Relaxed structures: Ti5Co3

Hydrostatic pressure was applied to Ti5Co3. The atoms and the lattice relaxed at each pressure.

Ti5Co3 (P4/mmm), at 3 GPa, spin-polarized, relaxed in r2SCAN (our DFT code):
{"group": "P4/mmm", "cell": {"a": 2.973, "c": 12.586}, "sites": [["Co", "1b", 0, 0, 0.5], ["Co", "2h", 0.5, 0.5, 0.1166], ["Ti", "1a", 0, 0, 0], ["Ti", "2g", 0, 0, 0.2374], ["Ti", "2h", 0.5, 0.5, 0.3821]]}

Ti5Co3 (P4/mmm), at 3 GPa, spin-polarized, relaxed in PBEsol (VASP):
{"group": "P4/mmm", "cell": {"a": 2.938, "c": 12.227}, "sites": [["Co", "1b", 0, 0, 0.5], ["Co", "2h", 0.5, 0.5, 0.114], ["Ti", "1a", 0, 0, 0], ["Ti", "2g", 0, 0, 0.2368], ["Ti", "2h", 0.5, 0.5, 0.3807]]}

Ti5Co3 (P4/mmm), at 6 GPa, spin-polarized, relaxed in r2SCAN (our DFT code):
{"group": "P4/mmm", "cell": {"a": 2.956, "c": 12.493}, "sites": [["Co", "1b", 0, 0, 0.5], ["Co", "2h", 0.5, 0.5, 0.1166], ["Ti", "1a", 0, 0, 0], ["Ti", "2g", 0, 0, 0.2376], ["Ti", "2h", 0.5, 0.5, 0.3819]]}

Ti5Co3 (P4/mmm), at 6 GPa, spin-polarized, relaxed in PBEsol (VASP):
{"group": "P4/mmm", "cell": {"a": 2.924, "c": 12.148}, "sites": [["Co", "1b", 0, 0, 0.5], ["Co", "2h", 0.5, 0.5, 0.1144], ["Ti", "1a", 0, 0, 0], ["Ti", "2g", 0, 0, 0.2371], ["Ti", "2h", 0.5, 0.5, 0.3806]]}

Ti5Co3 (P4/mmm), at 9 GPa, spin-polarized, relaxed in r2SCAN (our DFT code):
{"group": "P4/mmm", "cell": {"a": 2.941, "c": 12.402}, "sites": [["Co", "1b", 0, 0, 0.5], ["Co", "2h", 0.5, 0.5, 0.1166], ["Ti", "1a", 0, 0, 0], ["Ti", "2g", 0, 0, 0.2377], ["Ti", "2h", 0.5, 0.5, 0.3817]]}

Ti5Co3 (P4/mmm), at 9 GPa, spin-polarized, relaxed in PBEsol (VASP):
{"group": "P4/mmm", "cell": {"a": 2.911, "c": 12.074}, "sites": [["Co", "1b", 0, 0, 0.5], ["Co", "2h", 0.5, 0.5, 0.1147], ["Ti", "1a", 0, 0, 0], ["Ti", "2g", 0, 0, 0.2374], ["Ti", "2h", 0.5, 0.5, 0.3805]]}

Ti5Co3 (P4/mmm), at 12 GPa, spin-polarized, relaxed in r2SCAN (our DFT code):
{"group": "P4/mmm", "cell": {"a": 2.927, "c": 12.315}, "sites": [["Co", "1b", 0, 0, 0.5], ["Co", "2h", 0.5, 0.5, 0.1166], ["Ti", "1a", 0, 0, 0], ["Ti", "2g", 0, 0, 0.2379], ["Ti", "2h", 0.5, 0.5, 0.3814]]}

Ti5Co3 (P4/mmm), at 12 GPa, spin-polarized, relaxed in PBEsol (VASP):
{"group": "P4/mmm", "cell": {"a": 2.898, "c": 12.005}, "sites": [["Co", "1b", 0, 0, 0.5], ["Co", "2h", 0.5, 0.5, 0.115], ["Ti", "1a", 0, 0, 0], ["Ti", "2g", 0, 0, 0.2377], ["Ti", "2h", 0.5, 0.5, 0.3804]]}
